Crystal record: SrZrIn3Sn3 (P4mm)

This crystal was built from CaZrIn3Sn3 (P4mm; itself made from CeSn3 by substitution) by replacing Ca by Sr.

The geometry is from PBE (VASP, 520 eV cutoff) under symmetry constraints. Values from the machine-learned potential SevenNet-0 follow a separate relaxation.

Computing times, on virtual CPUs of a shared server
Method | k-points | One run
PBE (VASP) | 8×8×4 | 3.2 min on 2 CPUs
SevenNet-0 | n/a | under 1 s on 1 CPU
One run is the wall time to compute the 8-atom cell from scratch, at fixed geometry with those k-points, plus any analysis of its bands, orbitals and charges, which differs between methods.

The density of states is a broadened average over interpolated bands, and can be 20% or more from the value at the Fermi level itself.

The crystal is tetragonal (P4mm). Its primitive cell in extended XYZ format, in Å:
8
Lattice="4.6992 0 0 0 -4.6992 0 0 0 -9.5035" pbc="T T T"
Sr 0 0 -0.063
Zr 0 0 -4.636
In 0 -2.35 -7.025
In 2.35 -2.35 -9.42
In 2.35 0 -7.025
Sn 0 -2.35 -2.516
Sn 2.35 -2.35 -4.813
Sn 2.35 0 -2.516

At 0 K, SevenNet-0 finds it unstable, with imaginary vibration at the zone centre (down to 35i cm⁻¹).

Formation energy (eV/atom): PBE gives −0.250, SevenNet-0 gives −0.296
Volume per atom (Å³): PBE gives 26.23, SevenNet-0 gives 26.47
Density of states at E_F (states/eV per atom): PBE gives 0.56

It has no band gap in PBE.